Relaxed structures: TiMo3Si2C6

In TiMo3Si2C6, one Ti atom in 4 was replaced by V, Zr or Nb. All runs used one cell of 48 atoms, in which the atoms and the lattice relaxed.

V substituting for Ti in TiMo3Si2C6 (P3m1), 1 in 4, relaxed in r2SCAN:
{"group": "P3m1", "cell": {"a": 6.297, "c": 16.642}, "sites": [["C", "1a", 0, 0, 0.2884], ["C", "1a", 0, 0, 0.9564], ["C", "1b", "1/3", "2/3", 0.1107], ["C", "1b", "1/3", "2/3", 0.6405], ["C", "1c", "2/3", "1/3", 0.4632], ["C", "1c", "2/3", "1/3", 0.7896], ["C", "3d", 0.0001, 0.5001, 0.9621], ["C", "3d", 0.1604, 0.3209, 0.7902], ["C", "3d", 0.1664, 0.3328, 0.4564], ["C", "3d", 0.3218, 0.1609, 0.1083], ["C", "3d", 0.3339, 0.167, 0.6397], ["C", "3d", 0.5049, 0.0098, 0.2793], ["Mo", "1a", 0, 0, 0.1683], ["Mo", "1b", "1/3", "2/3", 0.5109], ["Mo", "1c", "2/3", "1/3", 0.3399], ["Mo", "3d", 0.1724, 0.3448, 0.3359], ["Mo", "3d", 0.3267, 0.1633, 0.5122], ["Mo", "3d", 0.5035, 0.007, 0.1615], ["Si", "1b", "1/3", "2/3", 0.995], ["Si", "1c", "2/3", "1/3", 0.675], ["Si", "3d", 0.1662, 0.3324, 0.6737], ["Si", "3d", 0.3316, 0.1658, 0.9932], ["Ti", "3d", 0.5004, 0.0008, 0.8355], ["V", "1a", 0, 0, 0.8331]]}

V substituting for Ti in TiMo3Si2C6 (P3m1), 1 in 4, relaxed in PBEsol:
{"group": "P3m1", "cell": {"a": 6.253, "c": 16.64}, "sites": [["C", "1a", 0, 0, 0.2882], ["C", "1a", 0, 0, 0.9559], ["C", "1b", "1/3", "2/3", 0.1105], ["C", "1b", "1/3", "2/3", 0.6398], ["C", "1c", "2/3", "1/3", 0.4632], ["C", "1c", "2/3", "1/3", 0.7895], ["C", "3d", 0.0002, 0.5001, 0.9616], ["C", "3d", 0.1604, 0.3208, 0.7899], ["C", "3d", 0.1668, 0.3336, 0.4564], ["C", "3d", 0.3222, 0.1611, 0.1081], ["C", "3d", 0.334, 0.167, 0.6392], ["C", "3d", 0.5049, 0.0098, 0.2796], ["Mo", "1a", 0, 0, 0.1685], ["Mo", "1b", "1/3", "2/3", 0.512], ["Mo", "1c", "2/3", "1/3", 0.3408], ["Mo", "3d", 0.172, 0.344, 0.3365], ["Mo", "3d", 0.3266, 0.1633, 0.513], ["Mo", "3d", 0.5032, 0.0065, 0.162], ["Si", "1b", "1/3", "2/3", 0.9944], ["Si", "1c", "2/3", "1/3", 0.675], ["Si", "3d", 0.1663, 0.3325, 0.6736], ["Si", "3d", 0.3314, 0.1657, 0.9926], ["Ti", "3d", 0.5002, 0.0005, 0.8357], ["V", "1a", 0, 0, 0.8334]]}

V substituting for Ti in TiMo3Si2C6 (P3m1), 1 in 4, relaxed in r2SCAN+SOC:
{"group": "P3m1", "cell": {"a": 6.298, "c": 16.643}, "sites": [["C", "1a", 0, 0, 0.2881], ["C", "1a", 0, 0, 0.9565], ["C", "1b", "1/3", "2/3", 0.1106], ["C", "1b", "1/3", "2/3", 0.6406], ["C", "1c", "2/3", "1/3", 0.463], ["C", "1c", "2/3", "1/3", 0.7895], ["C", "3d", 0.0001, 0.5, 0.9621], ["C", "3d", 0.1604, 0.3208, 0.7902], ["C", "3d", 0.1666, 0.3331, 0.4565], ["C", "3d", 0.3224, 0.1612, 0.1083], ["C", "3d", 0.3339, 0.1669, 0.6397], ["C", "3d", 0.5047, 0.0093, 0.2794], ["Mo", "1a", 0, 0, 0.1681], ["Mo", "1b", "1/3", "2/3", 0.511], ["Mo", "1c", "2/3", "1/3", 0.3397], ["Mo", "3d", 0.1721, 0.3442, 0.336], ["Mo", "3d", 0.327, 0.1635, 0.5121], ["Mo", "3d", 0.5033, 0.0065, 0.1616], ["Si", "1b", "1/3", "2/3", 0.995], ["Si", "1c", "2/3", "1/3", 0.6749], ["Si", "3d", 0.1662, 0.3323, 0.6737], ["Si", "3d", 0.3317, 0.1658, 0.9932], ["Ti", "3d", 0.5004, 0.0009, 0.8354], ["V", "1a", 0, 0, 0.8332]]}

V substituting for Ti in TiMo3Si2C6 (P3m1), 1 in 4, relaxed in HSE06:
{"group": "P3m1", "cell": {"a": 6.261, "c": 16.572}, "sites": [["C", "1a", 0, 0, 0.2909], ["C", "1a", 0, 0, 0.9555], ["C", "1b", "1/3", "2/3", 0.1121], ["C", "1b", "1/3", "2/3", 0.6405], ["C", "1c", "2/3", "1/3", 0.4678], ["C", "1c", "2/3", "1/3", 0.7899], ["C", "3d", 0.0003, 0.5001, 0.9623], ["C", "3d", 0.1601, 0.3203, 0.7906], ["C", "3d", 0.1686, 0.3372, 0.4543], ["C", "3d", 0.3161, 0.1581, 0.1088], ["C", "3d", 0.3342, 0.1671, 0.6392], ["C", "3d", 0.5096, 0.0192, 0.2783], ["Mo", "1a", 0, 0, 0.1714], ["Mo", "1b", "1/3", "2/3", 0.5111], ["Mo", "1c", "2/3", "1/3", 0.343], ["Mo", "3d", 0.1756, 0.3513, 0.3346], ["Mo", "3d", 0.3188, 0.1594, 0.5116], ["Mo", "3d", 0.5054, 0.0108, 0.1615], ["Si", "1b", "1/3", "2/3", 0.996], ["Si", "1c", "2/3", "1/3", 0.6744], ["Si", "3d", 0.1662, 0.3324, 0.6727], ["Si", "3d", 0.3309, 0.1654, 0.9935], ["Ti", "3d", 0.5005, 0.001, 0.8357], ["V", "1a", 0, 0, 0.833]]}

Zr substituting for Ti in TiMo3Si2C6 (P3m1), 1 in 4, relaxed in r2SCAN:
{"group": "P3m1", "cell": {"a": 6.342, "c": 16.669}, "sites": [["C", "1a", 0, 0, 0.2669], ["C", "1a", 0, 0, 0.9775], ["C", "1b", "1/3", "2/3", 0.1097], ["C", "1b", "1/3", "2/3", 0.6362], ["C", "1c", "2/3", "1/3", 0.453], ["C", "1c", "2/3", "1/3", 0.7862], ["C", "3d", 0.0124, 0.5062, 0.2886], ["C", "3d", 0.1679, 0.3358, 0.4588], ["C", "3d", 0.171, 0.3419, 0.7853], ["C", "3d", 0.3332, 0.1666, 0.636], ["C", "3d", 0.3555, 0.1778, 0.1135], ["C", "3d", 0.5, 0, 0.9615], ["Mo", "1a", 0, 0, 0.15], ["Mo", "1b", "1/3", "2/3", 0.5104], ["Mo", "1c", "2/3", "1/3", 0.3338], ["Mo", "3d", 0.0099, 0.505, 0.1698], ["Mo", "3d", 0.1554, 0.3108, 0.337], ["Mo", "3d", 0.3383, 0.1692, 0.508], ["Si", "1b", "1/3", "2/3", 0.9949], ["Si", "1c", "2/3", "1/3", 0.6712], ["Si", "3d", 0.1667, 0.3333, 0.6713], ["Si", "3d", 0.3416, 0.1708, 0.999], ["Ti", "3d", 0.5, 0.0001, 0.8325], ["Zr", "1a", 0, 0, 0.8416]]}

Zr substituting for Ti in TiMo3Si2C6 (P3m1), 1 in 4, relaxed in PBEsol:
{"group": "P3m1", "cell": {"a": 6.299, "c": 16.642}, "sites": [["C", "1a", 0, 0, 0.2662], ["C", "1a", 0, 0, 0.9791], ["C", "1b", "1/3", "2/3", 0.1092], ["C", "1b", "1/3", "2/3", 0.6357], ["C", "1c", "2/3", "1/3", 0.4518], ["C", "1c", "2/3", "1/3", 0.7857], ["C", "3d", 0.0146, 0.5073, 0.2892], ["C", "3d", 0.1675, 0.3351, 0.4587], ["C", "3d", 0.1703, 0.3407, 0.7853], ["C", "3d", 0.3331, 0.1666, 0.6353], ["C", "3d", 0.3582, 0.1791, 0.1136], ["C", "3d", 0.5, 0, 0.9609], ["Mo", "1a", 0, 0, 0.1489], ["Mo", "1b", "1/3", "2/3", 0.5108], ["Mo", "1c", "2/3", "1/3", 0.3331], ["Mo", "3d", 0.0109, 0.5055, 0.1705], ["Mo", "3d", 0.1548, 0.3095, 0.3376], ["Mo", "3d", 0.3396, 0.1698, 0.5087], ["Si", "1b", "1/3", "2/3", 0.9941], ["Si", "1c", "2/3", "1/3", 0.6708], ["Si", "3d", 0.1665, 0.3331, 0.6711], ["Si", "3d", 0.3428, 0.1714, 0.9987], ["Ti", "3d", 0.5002, 0.0005, 0.8325], ["Zr", "1a", 0, 0, 0.8431]]}

Zr substituting for Ti in TiMo3Si2C6 (P3m1), 1 in 4, relaxed in r2SCAN+SOC:
{"group": "P3m1", "cell": {"a": 6.342, "c": 16.664}, "sites": [["C", "1a", 0, 0, 0.2672], ["C", "1a", 0, 0, 0.9775], ["C", "1b", "1/3", "2/3", 0.1097], ["C", "1b", "1/3", "2/3", 0.6362], ["C", "1c", "2/3", "1/3", 0.4531], ["C", "1c", "2/3", "1/3", 0.7862], ["C", "3d", 0.0122, 0.5061, 0.2885], ["C", "3d", 0.1679, 0.3358, 0.4588], ["C", "3d", 0.171, 0.3419, 0.7853], ["C", "3d", 0.3332, 0.1666, 0.636], ["C", "3d", 0.3555, 0.1777, 0.1135], ["C", "3d", 0.5, 0.0001, 0.9616], ["Mo", "1a", 0, 0, 0.1502], ["Mo", "1b", "1/3", "2/3", 0.5104], ["Mo", "1c", "2/3", "1/3", 0.3338], ["Mo", "3d", 0.01, 0.505, 0.1697], ["Mo", "3d", 0.1555, 0.311, 0.337], ["Mo", "3d", 0.3383, 0.1692, 0.508], ["Si", "1b", "1/3", "2/3", 0.9949], ["Si", "1c", "2/3", "1/3", 0.6712], ["Si", "3d", 0.1667, 0.3333, 0.6713], ["Si", "3d", 0.3415, 0.1708, 0.999], ["Ti", "3d", 0.5, 0.0001, 0.8325], ["Zr", "1a", 0, 0, 0.8416]]}

Zr substituting for Ti in TiMo3Si2C6 (P3m1), 1 in 4, relaxed in HSE06:
{"group": "P3m1", "cell": {"a": 6.309, "c": 16.578}, "sites": [["C", "1a", 0, 0, 0.2653], ["C", "1a", 0, 0, 0.9794], ["C", "1b", "1/3", "2/3", 0.1102], ["C", "1b", "1/3", "2/3", 0.6357], ["C", "1c", "2/3", "1/3", 0.4508], ["C", "1c", "2/3", "1/3", 0.7861], ["C", "3d", 0.0154, 0.5077, 0.2895], ["C", "3d", 0.1679, 0.3358, 0.459], ["C", "3d", 0.1704, 0.3408, 0.7856], ["C", "3d", 0.3332, 0.1666, 0.6352], ["C", "3d", 0.3584, 0.1792, 0.1146], ["C", "3d", 0.5001, 0.0001, 0.9611], ["Mo", "1a", 0, 0, 0.1484], ["Mo", "1b", "1/3", "2/3", 0.5099], ["Mo", "1c", "2/3", "1/3", 0.3322], ["Mo", "3d", 0.0115, 0.5057, 0.1712], ["Mo", "3d", 0.1536, 0.3073, 0.3372], ["Mo", "3d", 0.3406, 0.1703, 0.5073], ["Si", "1b", "1/3", "2/3", 0.9951], ["Si", "1c", "2/3", "1/3", 0.6701], ["Si", "3d", 0.1665, 0.3331, 0.6706], ["Si", "3d", 0.3427, 0.1714, 0.9997], ["Ti", "3d", 0.5001, 0.0001, 0.8321], ["Zr", "1a", 0, 0, 0.8428]]}

Nb substituting for Ti in TiMo3Si2C6 (P3m1), 1 in 4, relaxed in r2SCAN:
{"group": "P3m1", "cell": {"a": 6.32, "c": 16.693}, "sites": [["C", "1a", 0, 0, 0.272], ["C", "1a", 0, 0, 0.9671], ["C", "1b", "1/3", "2/3", 0.1101], ["C", "1b", "1/3", "2/3", 0.6389], ["C", "1c", "2/3", "1/3", 0.4539], ["C", "1c", "2/3", "1/3", 0.7879], ["C", "3d", 0, 0.5, 0.9616], ["C", "3d", 0.0097, 0.5049, 0.286], ["C", "3d", 0.166, 0.3319, 0.7874], ["C", "3d", 0.168, 0.336, 0.4587], ["C", "3d", 0.3336, 0.1668, 0.6378], ["C", "3d", 0.3461, 0.173, 0.1112], ["Mo", "1a", 0, 0, 0.1556], ["Mo", "1b", "1/3", "2/3", 0.5119], ["Mo", "1c", "2/3", "1/3", 0.3344], ["Mo", "3d", 0.005, 0.5025, 0.1674], ["Mo", "3d", 0.1588, 0.3176, 0.3376], ["Mo", "3d", 0.3377, 0.1688, 0.5095], ["Nb", "1a", 0, 0, 0.8376], ["Si", "1b", "1/3", "2/3", 0.9953], ["Si", "1c", "2/3", "1/3", 0.6725], ["Si", "3d", 0.1663, 0.3326, 0.6716], ["Si", "3d", 0.3387, 0.1693, 0.9964], ["Ti", "3d", 0.501, 0.002, 0.8342]]}

Nb substituting for Ti in TiMo3Si2C6 (P3m1), 1 in 4, relaxed in PBEsol:
{"group": "P3m1", "cell": {"a": 6.276, "c": 16.684}, "sites": [["C", "1a", 0, 0, 0.2719], ["C", "1a", 0, 0, 0.9673], ["C", "1b", "1/3", "2/3", 0.1099], ["C", "1b", "1/3", "2/3", 0.6383], ["C", "1c", "2/3", "1/3", 0.4528], ["C", "1c", "2/3", "1/3", 0.7876], ["C", "3d", 0.0002, 0.5001, 0.9611], ["C", "3d", 0.0116, 0.5058, 0.2864], ["C", "3d", 0.1659, 0.3318, 0.7871], ["C", "3d", 0.1677, 0.3353, 0.4589], ["C", "3d", 0.3337, 0.1668, 0.6372], ["C", "3d", 0.3474, 0.1737, 0.1111], ["Mo", "1a", 0, 0, 0.1556], ["Mo", "1b", "1/3", "2/3", 0.5125], ["Mo", "1c", "2/3", "1/3", 0.3339], ["Mo", "3d", 0.0052, 0.5026, 0.168], ["Mo", "3d", 0.1585, 0.317, 0.3384], ["Mo", "3d", 0.3391, 0.1695, 0.5104], ["Nb", "1a", 0, 0, 0.8382], ["Si", "1b", "1/3", "2/3", 0.9946], ["Si", "1c", "2/3", "1/3", 0.6722], ["Si", "3d", 0.1663, 0.3326, 0.6714], ["Si", "3d", 0.3388, 0.1694, 0.9958], ["Ti", "3d", 0.501, 0.002, 0.8344]]}

Nb substituting for Ti in TiMo3Si2C6 (P3m1), 1 in 4, relaxed in r2SCAN+SOC:
{"group": "P3m1", "cell": {"a": 6.321, "c": 16.694}, "sites": [["C", "1a", 0, 0, 0.2722], ["C", "1a", 0, 0, 0.9671], ["C", "1b", "1/3", "2/3", 0.1099], ["C", "1b", "1/3", "2/3", 0.639], ["C", "1c", "2/3", "1/3", 0.454], ["C", "1c", "2/3", "1/3", 0.7879], ["C", "3d", 0.0095, 0.5048, 0.286], ["C", "3d", 0.1659, 0.3319, 0.7874], ["C", "3d", 0.168, 0.3361, 0.4587], ["C", "3d", 0.3336, 0.1668, 0.6378], ["C", "3d", 0.3461, 0.173, 0.1112], ["C", "3d", 0.5, 0, 0.9616], ["Mo", "1a", 0, 0, 0.1557], ["Mo", "1b", "1/3", "2/3", 0.5119], ["Mo", "1c", "2/3", "1/3", 0.3345], ["Mo", "3d", 0.0053, 0.5026, 0.1674], ["Mo", "3d", 0.159, 0.3179, 0.3376], ["Mo", "3d", 0.3376, 0.1688, 0.5095], ["Nb", "1a", 0, 0, 0.8376], ["Si", "1b", "1/3", "2/3", 0.9952], ["Si", "1c", "2/3", "1/3", 0.6725], ["Si", "3d", 0.1663, 0.3326, 0.6716], ["Si", "3d", 0.3387, 0.1693, 0.9964], ["Ti", "3d", 0.501, 0.002, 0.8342]]}

Nb substituting for Ti in TiMo3Si2C6 (P3m1), 1 in 4, relaxed in HSE06:
{"group": "P3m1", "cell": {"a": 6.288, "c": 16.605}, "sites": [["C", "1a", 0, 0, 0.2691], ["C", "1a", 0, 0, 0.9684], ["C", "1b", "1/3", "2/3", 0.111], ["C", "1b", "1/3", "2/3", 0.6387], ["C", "1c", "2/3", "1/3", 0.4493], ["C", "1c", "2/3", "1/3", 0.7878], ["C", "3d", 0.0001, 0.5001, 0.9612], ["C", "3d", 0.0168, 0.5084, 0.2876], ["C", "3d", 0.1653, 0.3307, 0.7876], ["C", "3d", 0.1679, 0.3357, 0.4596], ["C", "3d", 0.3336, 0.1668, 0.6369], ["C", "3d", 0.3499, 0.175, 0.1122], ["Mo", "1a", 0, 0, 0.1531], ["Mo", "1b", "1/3", "2/3", 0.5118], ["Mo", "1c", "2/3", "1/3", 0.3304], ["Mo", "3d", 0.0062, 0.5031, 0.1694], ["Mo", "3d", 0.1558, 0.3116, 0.3386], ["Mo", "3d", 0.343, 0.1715, 0.5086], ["Nb", "1a", 0, 0, 0.8385], ["Si", "1b", "1/3", "2/3", 0.9958], ["Si", "1c", "2/3", "1/3", 0.6711], ["Si", "3d", 0.1661, 0.3321, 0.6709], ["Si", "3d", 0.3399, 0.1699, 0.9969], ["Ti", "3d", 0.5012, 0.0025, 0.8339]]}
